Computed properties of HfPSe (Immm)

This crystal was built from ZrPSe (Immm) by replacing Zr by Hf.

Method
The geometry is from r2SCAN (our DFT code, 500 eV cutoff) under symmetry constraints. Values from PBEsol (our DFT code), the machine-learned potential PET-OMat-S and the hybrid HISS (our DFT code) follow a separate relaxation.

Computing times, on virtual CPUs of a shared AMD EPYC server
Method | k-points | One run
r2SCAN (our DFT code) | 10×10×10 | 1.9 min on 1 CPU
r2SCAN (VASP) | 10×10×10 | not given
PBEsol (our DFT code) | 10×10×10 | 66 s on 1 CPU
r2SCAN+SOC (our DFT code) | 10×10×10 | 74 s on 4 CPUs
HISS (our DFT code) | 10×10×10 | 43 s on 16 CPUs
HSE06 (our DFT code) | 10×10×10 | 40 s on 16 CPUs
PET-OMat-S | n/a | under 1 s on 1 CPU
One run is the wall time to compute the 6-atom cell from scratch, at fixed geometry with those k-points, plus any analysis of its bands, orbitals and charges, which differs between methods.

The formation energy's elemental references include orthorhombic P. HISS tends to make a metal's bands too wide and its moments too large, so a GGA is often nearer to measurement. HISS is a doubly range-separated hybrid on PBE, with exact exchange only at middle range. The density of states is a broadened average over interpolated bands, and can be 20% or more from the value at the Fermi level itself.

Structure
The crystal is orthorhombic (Immm). Its primitive cell in fractional coordinates:
a, b, c = 3.573, 5.009, 7.039 Å; α, β, γ = 110.84°, 104.7°, 90°
P 0 0.2292 0
P 0 0.7708 0
Se 0.2883 0.7883 0.5766
Se 0.7117 0.2117 0.4234
Hf 0.6262 0.6262 0.2523
Hf 0.3738 0.3738 0.7477

Properties
Property | r2SCAN | PBEsol | PET-OMat-S | HISS
Formation energy (eV/atom) | −1.239 | −1.181 | −1.070 | n/a
Volume per atom (Å³) | 18.88 | 18.24 | 19.08 | 18.72
Bulk modulus (GPa) | n/a | 123 | 105 | n/a
Density of states at E_F (states/eV per atom) | 0.17 | 0.14 | n/a | 0.10
Shear modulus (GPa) | n/a | 83 | 63 | n/a
Debye temperature from elasticity (K) | n/a | 386 | 339 | n/a
Highest phonon at Γ (cm⁻¹) | 373 | 382 | 340 | n/a

It has no band gap in r2SCAN, and the states at the Fermi level are mainly Hf d, P p and Se p. It has none in HISS or HSE06 either.

Stability
At 0 K, r2SCAN finds no imaginary vibration at the zone centre.